HfTa2AlC4 (Pmmm)

HfTa2AlC4 was derived from HfZr2AlC4 (Pmmm; itself made from HfZrC2 by substitution) by replacing Zr by Ta.

How was it computed?
Structure relaxed by r2SCAN in our DFT code. Relaxed separately: PBEsol (our DFT code).

Computing times, on virtual CPUs of a shared AMD EPYC server
Method | k-points | One run
r2SCAN (our DFT code) | 11×8×5 | 57 s on 1 CPU
PBEsol (our DFT code) | 11×8×5 | 51 s on 1 CPU
r2SCAN-L (VASP) | 11×8×5 | not given
LAK (VASP) | 11×8×5 | not given
HSE06 (our DFT code) | 9×7×4 | 61 s on 2 CPUs
One run is the wall time to compute the 8-atom cell from scratch, at fixed geometry with those k-points, plus any analysis of its bands, orbitals and charges, which differs between methods.

The formation energy's elemental references include diamond-cubic C. The resistivity is only the part that phonons cause in a perfect, ordered crystal, by the Boltzmann equation with harmonic phonons and no thermal expansion. In tests, half of 74 compounds measured 1.1 to 2 times r2SCAN's value, or 1.2 to 2.1 times PBEsol's, in part from their defects. A quarter measured more, carbides often several times as much, and a few about a third less than was computed. Spin-orbit coupling is left out, and can matter with Hf or Ta: in tests with Ta, W, Re, Ir and Pt, leaving it out put the resistivity 4 to 36% low. The mean over directions is the inverse of the mean conductivity, and is near a polycrystal's value.

What does the calculation predict?
Property | Method and value
Formation energy (eV/atom) | r2SCAN gives −0.613, PBEsol gives −0.514
Volume per atom (Å³) | r2SCAN gives 11.09, PBEsol gives 10.93
Resistivity from phonons at 300 K (mean over directions), in μΩ cm | r2SCAN gives 22.4, PBEsol gives 19.4
Bulk modulus (GPa) | PBEsol gives 286

It has no band gap in r2SCAN, and the states at the Fermi level are mainly Ta d and C p. It has none in HSE06 either.

What is known of its stability?
At 0 K, r2SCAN finds no imaginary vibration in a supercell of 192 atoms.

Where are the atoms?
The crystal is orthorhombic (Pmmm). Its primitive cell in POSCAR format:
HfTa2AlC4
1.0
3.1589 0 0
0 4.4724 0
0 0 6.2776
C Al Ta Hf
4 1 2 1
Direct
0 0.5 0
0.5 0 0.2381
0 0.5 0.5
0.5 0 0.7619
0 0 0
0.5 0.5 0.2432
0.5 0.5 0.7568
0 0 0.5